Relaxed structures: HfZrO4

A uniaxial stress strained a sheet of HfZrO4 in its plane, at right angles to a shortest lattice vector. Positive strain is tensile. The atoms and the rest of the lattice relaxed, so that the only stress is the imposed one.

A sheet of HfZrO4, -1% uniaxial strain in its plane, at right angles to a shortest lattice vector, relaxed in PBEsol (VASP):
6
Lattice="5.5371 0 0 0 3.2358 0 0 0 15.4159" pbc="T T F"
O 1.835 0 6.743
O 4.633 1.618 6.742
Hf 0 0 7.708
Zr 2.769 1.618 7.708
O 3.702 0 8.673
O 0.904 1.618 8.673

A sheet of HfZrO4, +1% uniaxial strain in its plane, at right angles to a shortest lattice vector, relaxed in PBEsol (VASP):
6
Lattice="5.6489 0 0 0 3.221 0 0 0 15.4159" pbc="T T F"
O 1.864 0 6.755
O 4.72 1.611 6.754
Hf 0 0 7.708
Zr 2.824 1.611 7.708
O 3.785 0 8.66
O 0.929 1.611 8.662

A sheet of HfZrO4, +2% uniaxial strain in its plane, at right angles to a shortest lattice vector, relaxed in PBEsol (VASP):
6
Lattice="5.7049 0 0 0 3.2143 0 0 0 15.4159" pbc="T T F"
O 1.88 0 6.762
O 4.764 1.607 6.759
Hf 0 0 7.708
Zr 2.852 1.607 7.708
O 3.825 0 8.654
O 0.941 1.607 8.657

A sheet of HfZrO4, +2% uniaxial strain in its plane, at right angles to a shortest lattice vector, other dimensions held, relaxed in PBEsol (VASP):
6
Lattice="5.7049 0 0 0 3.2282 0 0 0 15.4159" pbc="T T F"
O 1.881 0 6.765
O 4.765 1.614 6.763
Hf 0 0 7.708
Zr 2.852 1.614 7.708
O 3.824 0 8.651
O 0.94 1.614 8.653
